Relaxed structures: MnBi2Se2Te2

In a sheet of MnBi2Se2Te2, every Bi atom was replaced by Sb or La. Each began in the structure of MnBi2Se2Te2, and the atoms and the in-plane lattice relaxed within its symmetry.

A sheet of MnSb2Se2Te2, spin-polarized, relaxed in PBE (Quantum ESPRESSO):
7
Lattice="4.1573 0 0 -2.0787 3.6003 0 0 0 23.0755" pbc="T T F"
Se 0 0 6.331
Sb 2.079 1.2 7.797
Te 0 2.4 9.94
Mn 0 0 11.538
Te 2.079 1.2 13.135
Sb 0 2.4 15.279
Se 0 0 16.745

A sheet of MnLa2Se2Te2, spin-polarized, relaxed in PBE (Quantum ESPRESSO):
7
Lattice="4.4598 0 0 -2.2299 3.8623 0 0 0 23.5794" pbc="T T F"
Se 0 0 6.741
La 2.23 1.287 8.05
Te 0 2.575 10.255
Mn 0 0 11.79
Te 2.23 1.287 13.324
La 0 2.575 15.53
Se 0 0 16.839
